Relaxed structures: NbSSe

Biaxial strain was applied to a sheet of NbSSe in its plane. Positive strain is tensile. Only the atoms relaxed in the strained cells.

A sheet of NbSSe, relaxed in PW91 (VASP):
3
Lattice="3.4257 0 0 -1.7129 2.9668 0 0 0 16.29" pbc="T T F"
Se 1.713 0.989 6.514
Nb 0 1.978 8.252
S 1.713 0.989 9.759

A sheet of NbSSe, +1% biaxial strain in its plane, relaxed in PBEsol (GPAW):
3
Lattice="3.3926 0 0 -1.6963 2.938 0 0 0 16.29" pbc="T T F"
Se 1.696 0.979 6.537
Nb 0 1.959 8.252
S 1.696 0.979 9.736

A sheet of NbSSe, +1% biaxial strain in its plane, relaxed in PW91 (VASP):
3
Lattice="3.4602 0 0 -1.7301 2.9966 0 0 0 16.29" pbc="T T F"
Se 1.73 0.999 6.525
Nb 0 1.998 8.253
S 1.73 0.999 9.747

A sheet of NbSSe, +1% biaxial strain in its plane, relaxed in r2SCAN (VASP):
3
Lattice="3.4496 0 0 -1.7248 2.9874 0 0 0 16.29" pbc="T T F"
Se 1.725 0.996 6.547
Nb 0 1.992 8.25
S 1.725 0.996 9.728

A sheet of NbSSe, +1% biaxial strain in its plane, relaxed in PBE (CP2K):
3
Lattice="3.4547 0 0 -1.7274 2.9919 0 0 0 16.29" pbc="T T F"
Se 1.727 0.997 6.521
Nb 0 1.995 8.255
S 1.727 0.997 9.749

A sheet of NbSSe, +2% biaxial strain in its plane, relaxed in PBEsol (GPAW):
3
Lattice="3.4262 0 0 -1.7131 2.9671 0 0 0 16.29" pbc="T T F"
Se 1.713 0.989 6.548
Nb 0 1.978 8.253
S 1.713 0.989 9.724

A sheet of NbSSe, +2% biaxial strain in its plane, relaxed in PW91 (VASP):
3
Lattice="3.4945 0 0 -1.7472 3.0263 0 0 0 16.29" pbc="T T F"
Se 1.747 1.009 6.536
Nb 0 2.018 8.254
S 1.747 1.009 9.735

A sheet of NbSSe, +2% biaxial strain in its plane, relaxed in r2SCAN (VASP):
3
Lattice="3.4837 0 0 -1.7419 3.017 0 0 0 16.29" pbc="T T F"
Se 1.742 1.006 6.557
Nb 0 2.011 8.251
S 1.742 1.006 9.717

A sheet of NbSSe, +2% biaxial strain in its plane, relaxed in PBE (CP2K):
3
Lattice="3.4889 0 0 -1.7445 3.0215 0 0 0 16.29" pbc="T T F"
Se 1.744 1.007 6.532
Nb 0 2.014 8.256
S 1.744 1.007 9.737

A sheet of NbSSe, +3% biaxial strain in its plane, relaxed in PBEsol (GPAW):
3
Lattice="3.4597 0 0 -1.7299 2.9962 0 0 0 16.29" pbc="T T F"
Se 1.73 0.999 6.558
Nb 0 1.997 8.255
S 1.73 0.999 9.712

A sheet of NbSSe, +3% biaxial strain in its plane, relaxed in PW91 (VASP):
3
Lattice="3.5287 0 0 -1.7644 3.056 0 0 0 16.29" pbc="T T F"
Se 1.764 1.019 6.546
Nb 0 2.037 8.256
S 1.764 1.019 9.723

A sheet of NbSSe, +3% biaxial strain in its plane, relaxed in r2SCAN (VASP):
3
Lattice="3.5179 0 0 -1.7589 3.0466 0 0 0 16.29" pbc="T T F"
Se 1.759 1.016 6.566
Nb 0 2.031 8.253
S 1.759 1.016 9.706

A sheet of NbSSe, +3% biaxial strain in its plane, relaxed in PBE (CP2K):
3
Lattice="3.5231 0 0 -1.7616 3.0511 0 0 0 16.29" pbc="T T F"
Se 1.762 1.017 6.542
Nb 0 2.034 8.258
S 1.762 1.017 9.725
